Relaxed structures: RuSi

Biaxial strain was applied to RuSi in the (001) plane. Positive strain is tensile. The atoms and the rest of the lattice relaxed, so that the only stress is the imposed one.

RuSi (P213), -0.75% biaxial strain in the (001) plane, relaxed in PBE (GPAW):
{"group": "P2_12_12_1", "cell": {"a": 4.704, "b": 4.704, "c": 4.781}, "sites": [["Ru", "4a", 0.1321, 0.1294, 0.1302], ["Si", "4a", 0.1615, 0.3398, 0.6645]]}

RuSi (P213), -1.5% biaxial strain in the (001) plane, relaxed in PBE (GPAW):
{"group": "P2_12_12_1", "cell": {"a": 4.669, "b": 4.669, "c": 4.823}, "sites": [["Ru", "4a", 0.1344, 0.1288, 0.1306], ["Si", "4a", 0.1606, 0.342, 0.6667]]}

RuSi (P213), -2.25% biaxial strain in the (001) plane, relaxed in PBE (GPAW):
{"group": "P2_12_12_1", "cell": {"a": 4.633, "b": 4.633, "c": 4.869}, "sites": [["Ru", "4a", 0.1365, 0.128, 0.1308], ["Si", "4a", 0.1597, 0.3443, 0.6691]]}

RuSi (P213), -2.25% biaxial strain in the (001) plane, other dimensions held, relaxed in PBE (GPAW):
{"group": "P2_12_12_1", "cell": {"a": 4.633, "b": 4.633, "c": 4.74}, "sites": [["Ru", "4a", 0.1359, 0.1323, 0.1335], ["Si", "4a", 0.1598, 0.3414, 0.6636]]}
